Orthorhombic Cu4Cd2TiSnSe4Te4 from first principles

Cu4Cd2TiSnSe4Te4 was built from Cu2CdSnSe2Te2 (Fmm2) by replacing 50% of the Sn by Ti in an ordered pattern.

r2SCAN: meta-GGA DFT (VASP), gave the structure
HSE06: hybrid DFT (VASP), at the r2SCAN geometry
PBEsol: plane-wave DFT (VASP), relaxed for itself
PET-OMat-S: machine-learned potential, relaxed for itself

Computing times, on virtual CPUs of a shared Intel Xeon server
Method | k-points | One run
r2SCAN (VASP) | 5×5×4 | not given
r2SCAN (GPAW) | 5×5×4 | 22 min on 8 CPUs
PBEsol (VASP) | 5×5×4 | not given
OFR2 (VASP) | 5×5×4 | not given
HSEsol (VASP) | 3×3×2 | not given
HSE06 (VASP) | 6×6×4 | not given
PET-OMat-S | n/a | under 1 s on 1 CPU
One run is the wall time to compute the 16-atom cell from scratch, at fixed geometry with those k-points, plus any analysis of its bands, orbitals and charges, which differs between methods. HSE06 (VASP) takes its exact exchange from every second k-point along each axis.

Spin-orbit coupling is left out of the properties listed below, though the crystal holds Te.

Orthorhombic, Amm2 (No. 38), with a = 8.494 Å, b = 8.518 Å, c = 11.792 Å
Cu 8f (0.254, 0.249, 0.0016)
Se 4c (0.266, 0, 0.1046), 4c (0.244, 0, 0.6008)
Cd 2b (1/2, 0, 0.7348), 2a (0, 0, 0.2280)
Ti 2b (1/2, 0, 0.2244)
Sn 2a (0, 0, 0.7343)
Te 4e (1/2, 0.231, 0.3729), 4d (0, 0.250, 0.3835)

Ti has 2 Se at 2.44 and 2 Te at 2.64 Å; Cd has 2 Se at 2.69 and 2 Te at 2.81 Å; Cu has 2 Se at 2.44 to 2.45 and 2 Te at 2.56 to 2.59 Å.

At 0 K, PET-OMat-S finds no imaginary vibration at the zone centre.

Band gap (eV): r2SCAN gives 0.37, HSE06 gives 0.96, PBEsol gives 0.06
Formation energy (eV/atom): r2SCAN gives −0.443, PBEsol gives −0.306, PET-OMat-S gives −0.358
Volume per atom (Å³): r2SCAN gives 26.66, PBEsol gives 25.96, PET-OMat-S gives 27.31
Bulk modulus (GPa): PET-OMat-S gives 50
Harmonic-mean electron mass (m_e): r2SCAN gives 0.124

In r2SCAN the gap is direct in this ordered cell; the valence edge is mainly Cu d and Te p.